Relaxed structures: Ga2Al2BP5

One point defect at a time was put into Ga2Al2BP5: P vacancy (next to 3 B and 1 Ga); Ga vacancy (site 1 of 2); P-on-Ga antisite (site 2 of 2). The perfect cell has 30 atoms. Its lattice was held, and the atoms relaxed.

Ga2Al2BP5 (Cm), relaxed in PBE (VASP):
{"group": "Cm", "cell": {"a": 6.522, "b": 3.765, "c": 15.669, "beta": 97.98}, "sites": [["Al", "2a", 0.0988, 0.5, 0.7964], ["Al", "2a", 0.1961, 0, 0.588], ["B", "2a", 0.3016, 0.5, 0.4046], ["Ga", "2a", 0.0015, 0, 0.0047], ["Ga", "2a", 0.404, 0, 0.2122], ["P", "2a", 0.0523, 0, 0.1571], ["P", "2a", 0.1497, 0.5, 0.9491], ["P", "2a", 0.2469, 0, 0.7408], ["P", "2a", 0.344, 0.5, 0.5318], ["P", "2a", 0.4551, 0, 0.3653]]}

Ga2Al2BP5 (Cm), relaxed in PBE+D3(BJ) (CP2K):
{"group": "Cm", "cell": {"a": 6.459, "b": 3.729, "c": 15.539, "beta": 97.96}, "sites": [["Al", "2a", 0.0986, 0.5, 0.7966], ["Al", "2a", 0.1963, 0, 0.5881], ["B", "2a", 0.3016, 0.5, 0.404], ["Ga", "2a", 0.0006, 0, 0.0055], ["Ga", "2a", 0.405, 0, 0.2122], ["P", "2a", 0.0531, 0, 0.1572], ["P", "2a", 0.1485, 0.5, 0.9491], ["P", "2a", 0.2467, 0, 0.7406], ["P", "2a", 0.3442, 0.5, 0.5316], ["P", "2a", 0.4554, 0, 0.3651]]}

A neutral P vacancy (next to 3 B and 1 Ga) in Ga2Al2BP5 (Cm), 30-atom cell, spin-polarized, relaxed in PBE (VASP):
29
Lattice="5.6482 -3.261 0 -5.6482 -3.261 0 1.8827 -1.087 -15.5172" pbc="T T T"
P -1.88 -5.433 -14.726
P 1.882 -5.438 -14.726
P -0.005 -2.171 -14.737
Al 0 -2.174 -12.35
Al 1.883 -5.436 -12.335
Al 3.766 -2.174 -12.335
P -1.876 -3.258 -11.451
P 1.877 -3.258 -11.451
P 5.649 -3.269 -11.451
Al 0.001 -6.489 -9.059
Al -1.911 -3.279 -9.059
Al 1.914 -3.279 -9.059
P 3.789 -4.362 -8.146
P 0.002 -4.324 -8.148
P 1.863 -1.1 -8.148
B 0.003 -5.005 -6.351
B -3.196 -4.022 -6.351
B 3.202 -4.023 -6.348
P -1.881 -5.436 -5.691
P 1.884 -5.437 -5.691
Ga -0.006 -2.171 -3.511
Ga 1.88 -5.433 -3.285
Ga 3.763 -2.173 -3.285
P 5.646 -3.295 -2.489
P -1.854 -3.242 -2.489
P 1.846 -3.24 -2.491
Ga -1.875 -3.257 -0.097
Ga 1.871 -3.254 -0.098
Ga 5.649 -3.269 -0.097

A neutral Ga vacancy (site 1 of 2) in Ga2Al2BP5 (Cm), 30-atom cell, spin-polarized, relaxed in PBE (VASP):
29
Lattice="5.6482 -3.261 0 -5.6482 -3.261 0 1.8827 -1.087 -15.5172" pbc="T T T"
P 1.885 -5.693 -14.8
P 0.225 -2.047 -14.8
P 3.538 -2.043 -14.8
Al 1.885 -5.456 -12.425
Al 0.019 -2.166 -12.425
Al 3.745 -2.162 -12.426
P -1.872 -3.255 -11.518
P 1.883 -3.273 -11.518
P 5.638 -3.255 -11.528
Al 5.644 -3.258 -9.158
Al -1.88 -3.258 -9.145
Al 1.882 -3.265 -9.145
P 1.88 -1.085 -8.252
P -0.001 -4.35 -8.244
P 3.767 -4.346 -8.244
B 0 -4.381 -6.265
B 3.794 -4.331 -6.265
B 1.854 -1.071 -6.27
P 1.864 -5.446 -5.652
P 0 -2.152 -5.652
P 3.784 -2.184 -5.653
Ga 1.838 -5.462 -3.246
Ga 3.811 -2.2 -3.247
Ga 0.001 -2.122 -3.246
P -1.882 -3.262 -2.414
P 1.884 -3.261 -2.414
P 5.648 -3.261 -2.28
Ga -1.883 -3.263 -0.009
Ga 1.884 -3.26 -0.009

A neutral P-on-Ga antisite (site 2 of 2) in Ga2Al2BP5 (Cm), 30-atom cell, relaxed in PBE (VASP):
30
Lattice="5.6482 -3.261 0 -5.6482 -3.261 0 1.8827 -1.087 -15.5172" pbc="T T T"
P -1.881 -5.433 -14.7
P 1.882 -5.438 -14.7
P -0.003 -2.172 -14.708
Al 1.882 -5.433 -12.326
Al 0.002 -2.175 -12.337
Al 3.763 -2.175 -12.326
P -1.88 -3.259 -11.49
P 1.88 -3.259 -11.483
P 5.648 -3.264 -11.49
Al -1.871 -3.254 -9.122
Al 1.871 -3.254 -9.117
Al 5.648 -3.275 -9.122
P -0.001 -4.36 -8.264
P -3.756 -4.342 -8.264
P 3.756 -4.343 -8.265
B 3.784 -4.358 -6.299
B 0.002 -4.327 -6.299
B 1.866 -1.099 -6.299
P 0.002 -2.175 -5.886
P 1.884 -5.434 -5.701
P 3.765 -2.176 -5.701
Ga 1.884 -5.435 -3.34
P 0 -2.174 -3.285
Ga 3.766 -2.175 -3.34
P 5.65 -3.317 -2.397
P -1.833 -3.234 -2.397
P 1.832 -3.232 -2.396
Ga -1.876 -3.258 -0.023
Ga 1.873 -3.255 -0.023
Ga 0.001 -0.008 -0.023

A neutral P-on-Ga antisite (site 2 of 2) in Ga2Al2BP5 (Cm), 30-atom cell, relaxed in PBE+D3(BJ) (CP2K):
30
Lattice="5.5937 -3.2295 0 -5.5937 -3.2295 0 1.8646 -1.0765 -15.3893" pbc="T T T"
P -1.861 -5.383 -14.578
P 1.867 -5.386 -14.578
P -0.001 -2.153 -14.584
Al 1.866 -5.381 -12.23
Al 0.003 -2.155 -12.237
Al 3.728 -2.155 -12.23
P -1.861 -3.229 -11.395
P 1.864 -3.229 -11.388
P 5.595 -3.233 -11.395
Al -1.854 -3.224 -9.051
Al 5.594 -3.241 -9.051
Al 1.855 -3.224 -9.046
P -3.721 -4.301 -8.193
P 0 -4.316 -8.193
P 3.722 -4.302 -8.193
B 0.002 -4.293 -6.236
B 3.742 -4.313 -6.235
B 1.854 -1.085 -6.236
P 0.001 -2.154 -5.814
P 1.865 -5.382 -5.648
P 3.729 -2.154 -5.648
Ga 1.859 -5.38 -3.306
P -0.004 -2.151 -3.285
Ga 3.724 -2.15 -3.306
P 5.59 -3.281 -2.383
P -1.822 -3.201 -2.383
P 1.813 -3.2 -2.384
Ga -1.856 -3.228 -0.031
Ga 1.86 -3.227 -0.032
Ga 0.003 -0.008 -0.031
